Relaxed structures: BaZn3In

In BaZn3In, every Ba atom was replaced by Ca, Sr, La or Eu. Each began in the structure of BaZn3In, and the atoms and the lattice relaxed within its symmetry.

BaZn3In (I4mm), relaxed in PBEsol (our DFT code):
{"group": "I4mm", "cell": {"a": 4.632, "c": 10.722}, "sites": [["Ba", "2a", 0, 0, 0.9977], ["In", "2a", 0, 0, 0.6211], ["Zn", "2a", 0, 0, 0.3649], ["Zn", "4b", 0, 0.5, 0.257]]}

BaZn3In (I4mm), relaxed in LDA (GPAW):
{"group": "I4mm", "cell": {"a": 4.566, "c": 10.558}, "sites": [["Ba", "2a", 0, 0, 0.9977], ["In", "2a", 0, 0, 0.6214], ["Zn", "2a", 0, 0, 0.3645], ["Zn", "4b", 0, 0.5, 0.2571]]}

BaZn3In (I4mm), relaxed in HSEsol (our DFT code):
{"group": "I4mm", "cell": {"a": 4.65, "c": 10.872}, "sites": [["Ba", "2a", 0, 0, 0.9979], ["In", "2a", 0, 0, 0.622], ["Zn", "2a", 0, 0, 0.3676], ["Zn", "4b", 0, 0.5, 0.2551]]}

BaZn3In (I4mm), relaxed in optB88-vdW (SIESTA):
{"group": "I4mm", "cell": {"a": 4.651, "c": 11.032}, "sites": [["Ba", "2a", 0, 0, 0.9976], ["In", "2a", 0, 0, 0.6195], ["Zn", "2a", 0, 0, 0.3624], ["Zn", "4b", 0, 0.5, 0.2591]]}

CaZn3In (I4mm), relaxed in r2SCAN (our DFT code):
{"group": "I4mm", "cell": {"a": 4.238, "c": 11.454}, "sites": [["Ca", "2a", 0, 0, 0.9847], ["In", "2a", 0, 0, 0.6118], ["Zn", "2a", 0, 0, 0.3798], ["Zn", "4b", 0, 0.5, 0.2607]]}

SrZn3In (I4mm), relaxed in r2SCAN (our DFT code):
{"group": "I4mm", "cell": {"a": 4.475, "c": 11.011}, "sites": [["In", "2a", 0, 0, 0.6176], ["Sr", "2a", 0, 0, 0.9933], ["Zn", "2a", 0, 0, 0.3697], ["Zn", "4b", 0, 0.5, 0.2585]]}

LaZn3In (I4mm), relaxed in LDA (GPAW):
{"group": "I4mm", "cell": {"a": 4.348, "c": 10.449}, "sites": [["In", "2a", 0, 0, 0.6158], ["La", "2a", 0, 0, 0.9932], ["Zn", "2a", 0, 0, 0.3705], ["Zn", "4b", 0, 0.5, 0.2591]]}

LaZn3In (I4mm), relaxed in r2SCAN (our DFT code):
{"group": "I4mm", "cell": {"a": 4.444, "c": 10.736}, "sites": [["In", "2a", 0, 0, 0.6161], ["La", "2a", 0, 0, 0.9925], ["Zn", "2a", 0, 0, 0.3711], ["Zn", "4b", 0, 0.5, 0.259]]}

LaZn3In (I4mm), relaxed in optB88-vdW (SIESTA):
{"group": "I4mm", "cell": {"a": 4.415, "c": 10.934}, "sites": [["In", "2a", 0, 0, 0.6143], ["La", "2a", 0, 0, 0.989], ["Zn", "2a", 0, 0, 0.3722], ["Zn", "4b", 0, 0.5, 0.2611]]}

EuZn3In (I4mm), spin-polarized, relaxed in r2SCAN (our DFT code):
{"group": "I4mm", "cell": {"a": 4.388, "c": 10.974}, "sites": [["Eu", "2a", 0, 0, 0.9907], ["In", "2a", 0, 0, 0.6151], ["Zn", "2a", 0, 0, 0.3731], ["Zn", "4b", 0, 0.5, 0.2594]]}

EuZn3In (I4mm), spin-polarized, relaxed in HSEsol (our DFT code):
{"group": "I4mm", "cell": {"a": 4.418, "c": 10.921}, "sites": [["Eu", "2a", 0, 0, 0.9933], ["In", "2a", 0, 0, 0.6158], ["Zn", "2a", 0, 0, 0.3728], ["Zn", "4b", 0, 0.5, 0.2579]]}

EuZn3In (I4mm), spin-polarized, relaxed in HSE06 (our DFT code):
{"group": "I4mm", "cell": {"a": 4.489, "c": 11.106}, "sites": [["Eu", "2a", 0, 0, 0.9932], ["In", "2a", 0, 0, 0.6161], ["Zn", "2a", 0, 0, 0.3729], ["Zn", "4b", 0, 0.5, 0.2577]]}

CaZn3In (I4mm), held on the lattice of BaZn3In, relaxed in PBEsol (our DFT code):
{"group": "I4mm", "cell": {"a": 4.634, "c": 10.716}, "sites": [["Ca", "2a", 0, 0, 0.993], ["In", "2a", 0, 0, 0.6173], ["Zn", "2a", 0, 0, 0.3655], ["Zn", "4b", 0, 0.5, 0.261]]}

CaZn3In (I4mm), held on the lattice of BaZn3In, relaxed in r2SCAN (our DFT code):
{"group": "I4mm", "cell": {"a": 4.673, "c": 10.939}, "sites": [["Ca", "2a", 0, 0, 0.9912], ["In", "2a", 0, 0, 0.6183], ["Zn", "2a", 0, 0, 0.3669], ["Zn", "4b", 0, 0.5, 0.2607]]}
